Relaxed structures: Ti3WSi8

One point defect at a time was put into Ti3WSi8: Si vacancy (next to 9 Si, 4 Ti and 1 W); Ti vacancy (site 1 of 2). The perfect cell has 24 atoms. Its lattice was held, and the atoms relaxed.

Ti3WSi8 (C222), relaxed in r2SCAN (our DFT code):
{"group": "C222", "cell": {"a": 8.202, "b": 8.505, "c": 4.73}, "sites": [["Si", "4e", 0.1635, 0, 0], ["Si", "4f", 0.16, 0.5, 0.5], ["Si", "8l", 0.093, 0.2497, 0.7529], ["Ti", "2b", 0, 0.5, 0], ["Ti", "4k", 0.25, 0.25, 0.2512], ["W", "2d", 0, 0, 0.5]]}

Ti3WSi8 (C222), relaxed in PBEsol (our DFT code):
{"group": "C222", "cell": {"a": 8.152, "b": 8.491, "c": 4.717}, "sites": [["Si", "4e", 0.1648, 0, 0], ["Si", "4f", 0.1609, 0.5, 0.5], ["Si", "8l", 0.0914, 0.25, 0.7534], ["Ti", "2b", 0, 0.5, 0], ["Ti", "4k", 0.25, 0.25, 0.2515], ["W", "2d", 0, 0, 0.5]]}

Ti3WSi8 (C222), relaxed in GAM (VASP):
{"group": "C222", "cell": {"a": 7.808, "b": 8.408, "c": 4.603}, "sites": [["Si", "4e", 0.1658, 0, 0], ["Si", "4f", 0.1605, 0.5, 0.5], ["Si", "8l", 0.0901, 0.2514, 0.7547], ["Ti", "2b", 0, 0.5, 0], ["Ti", "4k", 0.25, 0.25, 0.2531], ["W", "2d", 0, 0, 0.5]]}

A neutral Si vacancy (next to 9 Si, 4 Ti and 1 W) in Ti3WSi8 (C222), 24-atom cell, relaxed in r2SCAN (our DFT code):
23
Lattice="4.1012 -4.2525 4.7297 4.1012 4.2525 4.7297 -4.1012 -4.2525 4.7297" pbc="T T T"
W -0.01 -0.011 2.353
Si -0.791 -2.083 3.594
Ti 2.044 -2.11 3.567
Si 1.298 0.02 4.753
Si 0.721 -2.133 5.87
Si 3.348 -2.137 5.888
Ti 2.107 2.118 5.919
Si 5.022 2.148 5.901
Si -1.351 -4.252 7.058
Si 1.308 -4.289 7.063
W 0.019 -0.08 7.119
Si 2.778 0.008 7.098
Si 5.516 0.039 7.106
Si 0.671 -6.397 8.18
Ti 2.01 -2.128 8.208
Si -0.768 -2.145 8.28
Si 4.77 -2.157 8.366
Ti 0.034 -4.246 9.467
Si 1.351 -0.004 9.459
Ti 4.076 -0.009 9.462
Si 6.889 -0.012 9.451
Si 2.812 -4.171 9.554
Ti 2.009 -6.366 10.658

A neutral Si vacancy (next to 9 Si, 4 Ti and 1 W) in Ti3WSi8 (C222), 24-atom cell, relaxed in PBEsol (our DFT code):
23
Lattice="4.0761 -4.2457 4.7173 4.0761 4.2457 4.7173 -4.0761 -4.2457 4.7173" pbc="T T T"
W -0.007 -0.011 2.347
Si -0.776 -2.08 3.585
Ti 2.027 -2.113 3.554
Si 1.312 0.016 4.737
Si 0.706 -2.132 5.856
Si 3.343 -2.131 5.871
Ti 2.089 2.115 5.905
Si 4.983 2.141 5.882
Si -1.34 -4.261 7.033
Si 1.319 -4.276 7.052
W 0.016 -0.072 7.097
Si 2.758 0.01 7.078
Si 5.473 0.026 7.094
Si 0.65 -6.378 8.155
Ti 1.999 -2.119 8.186
Si -0.753 -2.145 8.259
Si 4.726 -2.154 8.351
Ti 0.034 -4.238 9.442
Si 1.347 0.002 9.428
Ti 4.051 -0.01 9.438
Si 6.834 -0.014 9.427
Si 2.789 -4.15 9.533
Ti 2.002 -6.358 10.631

A neutral Si vacancy (next to 9 Si, 4 Ti and 1 W) in Ti3WSi8 (C222), 24-atom cell, relaxed in GAM (VASP):
23
Lattice="3.9042 -4.2042 4.6034 3.9042 4.2042 4.6034 -3.9042 -4.2042 4.6034" pbc="T T T"
W -0.009 -0.012 2.292
Ti 1.967 -2.099 3.44
Si -0.706 -2.099 3.495
Si -2.632 -4.192 4.595
Si 1.284 0 4.606
Si 0.67 -2.124 5.718
Si 3.198 -2.093 5.723
Si 4.719 2.103 5.726
Ti 1.967 2.097 5.772
Si -1.265 -4.195 6.882
Si 1.259 -4.215 6.908
W 0.003 -0.023 6.909
Si 2.65 0.009 6.906
Si 5.181 0.004 6.924
Si 0.679 -6.303 8.041
Ti 1.939 -2.092 7.999
Si -0.704 -2.11 8.066
Si 4.58 -2.115 8.097
Ti 0.019 -4.189 9.214
Ti 3.869 -0.043 9.226
Si 6.51 -0.009 9.203
Si 2.649 -4.149 9.265
Ti 1.928 -6.296 10.374

A neutral Ti vacancy (site 1 of 2) in Ti3WSi8 (C222), 24-atom cell, relaxed in r2SCAN (our DFT code):
23
Lattice="4.1012 -4.2525 4.7297 4.1012 4.2525 4.7297 -4.1012 -4.2525 4.7297" pbc="T T T"
W -0.023 -0.033 2.401
Ti 2.051 -2.126 3.524
Si -0.774 -2.139 3.568
Si 2.792 -4.243 4.729
Si 1.31 -0.01 4.729
Ti 4.068 0.017 4.693
Si -2.681 -4.192 4.825
Si 0.769 -2.112 5.903
Si 3.332 -2.14 5.903
Ti 2.051 2.126 5.912
Si 4.859 2.129 5.9
Si -1.418 -4.166 7.02
Si 5.519 -0.086 7.02
Si 1.3 -4.24 7.087
Si 2.802 -0.013 7.087
Si 0.774 -6.366 8.298
Si 4.825 -2.167 8.273
Si -0.724 -2.086 8.273
Ti 2.051 -2.126 8.279
Ti 4.134 -0.017 9.423
Si 2.681 -4.313 9.555
Si 3.343 -2.129 10.63
W 4.124 -4.22 11.861

A neutral Ti vacancy (site 1 of 2) in Ti3WSi8 (C222), 24-atom cell, relaxed in PBEsol (our DFT code):
23
Lattice="4.0761 -4.2457 4.7173 4.0761 4.2457 4.7173 -4.0761 -4.2457 4.7173" pbc="T T T"
W -0.025 -0.033 2.395
Ti 2.038 -2.123 3.512
Si -0.752 -2.143 3.558
Si 2.761 -4.234 4.717
Si 1.315 -0.011 4.717
Ti 4.043 0.019 4.68
Si -2.662 -4.182 4.808
Si 0.745 -2.112 5.885
Si 3.331 -2.134 5.885
Ti 2.038 2.123 5.898
Si 4.823 2.122 5.883
Si -1.406 -4.156 7.002
Si 5.482 -0.09 7.002
Si 1.3 -4.232 7.069
Si 2.776 -0.014 7.069
Si 0.752 -6.349 8.276
Si 4.783 -2.161 8.258
Si -0.707 -2.085 8.258
Ti 2.038 -2.123 8.257
Ti 4.109 -0.019 9.398
Si 2.662 -4.31 9.525
Si 3.33 -2.122 10.601
W 4.101 -4.213 11.83

A neutral Ti vacancy (site 1 of 2) in Ti3WSi8 (C222), 24-atom cell, relaxed in GAM (VASP):
23
Lattice="3.9042 -4.2042 4.6034 3.9042 4.2042 4.6034 -3.9042 -4.2042 4.6034" pbc="T T T"
W -0.035 -0.039 2.339
Ti 1.952 -2.102 3.425
Si -0.714 -2.146 3.496
Si 2.643 -4.19 4.614
Si 1.262 -0.015 4.614
Ti 3.863 0.032 4.566
Si -2.549 -4.136 4.671
Si 0.677 -2.105 5.738
Si 3.227 -2.099 5.738
Si 4.611 2.088 5.735
Ti 1.952 2.102 5.768
Si -1.328 -4.114 6.838
Si 5.232 -0.09 6.838
Si 1.222 -4.192 6.896
Si 2.682 -0.012 6.896
Ti 1.952 -2.102 8.047
Si 0.714 -6.262 8.1
Si -0.693 -2.067 8.055
Si 4.597 -2.137 8.055
Ti 3.946 -0.032 9.169
Si 2.549 -4.273 9.274
Si 3.197 -2.088 10.338
W 3.939 -4.165 11.545
